Relaxed structures: Mg3CrN4

In Mg3CrN4, a fraction x of the Cr atoms was replaced by W. Every composition used one cell of 16 atoms with 2 of these sites, and the atoms and the lattice relaxed.

Mg6CrWN8 (Cm), relaxed in PBEsol (VASP):
{"group": "Cm", "cell": {"a": 9.124, "b": 7.085, "c": 5.897, "beta": 91.11}, "sites": [["Cr", "2a", 0.1814, 0.5, 0.324], ["Mg", "2a", 0.1113, 0, 0.3205], ["Mg", "2a", 0.386, 0.5, 0.6759], ["Mg", "4b", 0.1162, 0.2744, 0.8296], ["Mg", "4b", 0.3841, 0.231, 0.175], ["N", "2a", 0.1213, 0, 0.6935], ["N", "2a", 0.1448, 0.5, 0.6097], ["N", "2a", 0.342, 0, 0.362], ["N", "2a", 0.3774, 0.5, 0.3155], ["N", "4b", 0.1266, 0.2919, 0.1867], ["N", "4b", 0.3774, 0.2275, 0.8218], ["W", "2a", 0.327, 0, 0.6725]]}

Mg6CrWN8 (Cm), relaxed in r2SCAN (VASP):
{"group": "Cm", "cell": {"a": 9.164, "b": 7.072, "c": 5.898, "beta": 91.11}, "sites": [["Cr", "2a", 0.1814, 0.5, 0.3243], ["Mg", "2a", 0.1113, 0, 0.3218], ["Mg", "2a", 0.3862, 0.5, 0.6751], ["Mg", "4b", 0.1153, 0.274, 0.8297], ["Mg", "4b", 0.3844, 0.2309, 0.1746], ["N", "2a", 0.1214, 0, 0.6935], ["N", "2a", 0.1465, 0.5, 0.6118], ["N", "2a", 0.3415, 0, 0.362], ["N", "2a", 0.3778, 0.5, 0.3151], ["N", "4b", 0.1261, 0.2909, 0.186], ["N", "4b", 0.3781, 0.227, 0.8218], ["W", "2a", 0.3262, 0, 0.6723]]}
